Relaxed structures: TiO2

The amount of Ag in TiO2 was varied, by putting it in place of one Ti atom in cells of 24 and 12 atoms. In each cell the atoms and the lattice relaxed.

Ag substituting for Ti in TiO2 (Pbcn), 12.5% Ag, spin-polarized, relaxed in r2SCAN:
24
Lattice="-4.5452 0 -4.9135 4.5786 0 -4.9448 4.5619 -5.5653 -0.0156" pbc="T T T"
Ti 0.043 -0.992 -8.668
Ti 2.31 -3.688 -8.634
O 3.536 -4.909 -7.863
O 3.351 -2.133 -7.784
O 1.123 -0.708 -7.069
O 1.264 -3.443 -7
Ag 4.583 -4.726 -6.177
Ti 2.336 -1.856 -6.099
O -1.222 -3.443 -5.323
O 3.297 -3.341 -5.272
O -1.082 -0.708 -5.254
O 3.538 -0.627 -5.343
O 5.815 -2.133 -4.57
O 1.057 -4.908 -4.543
O 5.63 -4.909 -4.491
O 1.233 -2.092 -4.544
Ti 2.293 -3.789 -3.705
Ti -0.001 -0.992 -3.655
O 3.53 -4.908 -2.866
O 3.354 -2.092 -2.866
O 1.29 -3.341 -2.137
O 1.049 -0.627 -2.067
Ti 2.251 -1.856 -1.311
Ti 4.566 -4.564 -1.248

Ag substituting for Ti in TiO2 (Pbcn), 12.5% Ag, spin-polarized, relaxed in PBEsol:
24
Lattice="-4.5318 0 -4.8971 4.5675 0 -4.9304 4.5497 -5.5453 -0.0167" pbc="T T T"
Ti 2.306 -3.679 -8.607
Ti 0.04 -0.989 -8.646
O 3.53 -4.893 -7.844
O 3.34 -2.124 -7.762
O 1.266 -3.429 -6.976
O 1.126 -0.703 -7.049
Ag 4.572 -4.714 -6.159
Ti 2.328 -1.855 -6.085
O -1.221 -3.429 -5.309
O 3.302 -3.323 -5.254
O 3.529 -0.619 -5.33
O -1.081 -0.703 -5.235
O 5.804 -2.124 -4.556
O 1.057 -4.891 -4.53
O 5.614 -4.893 -4.473
O 1.23 -2.087 -4.53
Ti 2.288 -3.774 -3.694
Ti 0.005 -0.989 -3.639
O 3.52 -4.891 -2.857
O 3.346 -2.087 -2.857
O 1.274 -3.323 -2.133
O 1.047 -0.619 -2.058
Ti 2.249 -1.855 -1.302
Ti 4.554 -4.552 -1.245

Ag substituting for Ti in TiO2 (Pbcn), 25% Ag, spin-polarized, relaxed in r2SCAN:
12
Lattice="-4.5767 0 0.0421 0.0452 0 -4.9728 0 -5.6044 0" pbc="T T T"
O -3.312 -2.118 -4.571
O -3.484 -4.944 -4.48
Ti -2.254 -3.739 -3.709
Ti 0.034 -1.025 -3.73
O -1.025 -4.944 -2.937
O -1.197 -2.118 -2.846
O -3.267 -3.358 -2.124
O -3.459 -0.676 -2.118
Ag 0.011 -4.743 -1.243
Ti -2.277 -1.929 -1.222
O -1.287 -3.358 -0.321
O -1.096 -0.676 -0.326

Ag substituting for Ti in TiO2 (Pbcn), 25% Ag, spin-polarized, relaxed in PBEsol:
12
Lattice="-4.5623 0 0.0409 0.0439 0 -4.9642 0 -5.5784 0" pbc="T T T"
O -3.299 -2.11 -4.564
O -3.473 -4.923 -4.468
Ti -2.248 -3.724 -3.703
Ti 0.033 -1.022 -3.723
O -1.024 -4.923 -2.937
O -1.198 -2.11 -2.842
O -3.272 -3.336 -2.12
O -3.447 -0.669 -2.116
Ag 0.011 -4.725 -1.241
Ti -2.27 -1.924 -1.221
O -1.269 -3.336 -0.321
O -1.094 -0.669 -0.325
